Tetragonal La2Au8InAg from first principles

This crystal was built from LaPt4Ag (F-43m) by replacing Pt by Au, then making a 1 + 1 superlattice of Ag and In (001) planes.

How was it computed?
The geometry is from r2SCAN (our DFT code, 500 eV cutoff) under symmetry constraints. Values from the hybrid HSE06 (our DFT code), PBEsol (our DFT code) and the machine-learned potential PET-OMat-S follow a separate relaxation.

Computing times, on virtual CPUs of a shared AMD EPYC server
Method | k-points | One run
r2SCAN (our DFT code) | 5×5×4 | 79 s on 1 CPU
r2SCAN (VASP) | 5×5×4 | not given
PBEsol (our DFT code) | 5×5×4 | 51 s on 1 CPU
r2SCAN (our DFT code, second run) | 5×5×4 | 89 s on 2 CPUs
mTASK (VASP) | 5×5×4 | not given
HSE06 (our DFT code) | 5×5×4 | 83 s on 6 CPUs
PET-OMat-S | n/a | under 1 s on 1 CPU
One run is the wall time to compute the 12-atom cell from scratch, at fixed geometry with those k-points, plus any analysis of its bands, orbitals and charges, which differs between methods.

HSE06 tends to make a metal's bands too wide and its moments too large, so a GGA is often nearer to measurement. The density of states is a broadened average over interpolated bands, and can be 20% or more from the value at the Fermi level itself.

Where are the atoms?
data_La2Au8InAg
_symmetry_space_group_name_H-M 'P-4m2'
_symmetry_Int_Tables_number 115
_cell_length_a 5.589
_cell_length_b 5.589
_cell_length_c 8.024
_cell_angle_alpha 90
_cell_angle_beta 90
_cell_angle_gamma 90
loop_
_atom_site_label
_atom_site_fract_x
_atom_site_fract_y
_atom_site_fract_z
In1 0 0 0
Ag1 0.5 0.5 0.5
La1 0 0.5 0.256
Au1 0.5 0.25 0.1274
Au2 0.2533 0 0.3766

What does the calculation predict?
Property | r2SCAN | HSE06 | PBEsol | PET-OMat-S
Formation energy (eV/atom) | −0.511 | −0.506 | −0.480 | −0.509
Volume per atom (Å³) | 20.88 | 20.93 | 20.20 | 21.26
Bulk modulus (GPa) | n/a | n/a | 121 | 99
Density of states within 0.4 eV of E_F (states/eV per atom) | 0.43 | 0.38 | 0.43 | n/a
Shear modulus (GPa) | n/a | n/a | 22 | 22
Debye temperature from elasticity (K) | n/a | n/a | 154 | 154

It has no band gap in r2SCAN. It has none in HSE06 either.

What is known of its stability?
At 0 K, PBEsol finds no imaginary vibration at the zone centre, though PET-OMat-S finds a vibration that is very soft or unstable.